Relaxed structures: Ti2TaMoSe8

In Ti2TaMoSe8, one Ti atom in 4 (site 1 of 2) was replaced by Mn or Hf. All runs used one cell of 24 atoms, in which the atoms and the lattice relaxed.

Mn substituting for Ti (site 1 of 2) in Ti2TaMoSe8 (Pmm2), 1 in 4, spin-polarized, relaxed in rev-vdW-DF2 (VASP):
{"group": "Amm2", "cell": {"a": 12.67, "b": 6.819, "c": 11.821}, "sites": [["Mn", "2a", 0, 0, 0.3332], ["Mo", "2b", 0.5, 0, 0.1684], ["Mo", "2b", 0.5, 0, 0.6666], ["Se", "4c", 0.1251, 0, 0.1697], ["Se", "4c", 0.13, 0, 0.6664], ["Se", "4c", 0.3672, 0, 0.332], ["Se", "4c", 0.3685, 0, 0.8321], ["Se", "8f", 0.1253, 0.2451, 0.4148], ["Se", "8f", 0.3697, 0.249, 0.0853], ["Ta", "4e", 0.5, 0.2478, 0.4159], ["Ti", "2a", 0, 0, 0.8307], ["Ti", "4d", 0, 0.2464, 0.5841]]}

Hf substituting for Ti (site 1 of 2) in Ti2TaMoSe8 (Pmm2), 1 in 4, relaxed in rev-vdW-DF2 (VASP):
{"group": "Amm2", "cell": {"a": 12.746, "b": 6.899, "c": 11.967}, "sites": [["Hf", "2a", 0, 0, 0.3334], ["Mo", "2b", 0.5, 0, 0.1669], ["Mo", "2b", 0.5, 0, 0.6675], ["Se", "4c", 0.1264, 0, 0.6668], ["Se", "4c", 0.1304, 0, 0.1621], ["Se", "4c", 0.3694, 0, 0.8314], ["Se", "4c", 0.3699, 0, 0.3315], ["Se", "8f", 0.1304, 0.2431, 0.9192], ["Se", "8f", 0.3717, 0.2495, 0.5851], ["Ta", "4e", 0.5, 0.2492, 0.9155], ["Ti", "2a", 0, 0, 0.8343], ["Ti", "4d", 0, 0.2488, 0.083]]}
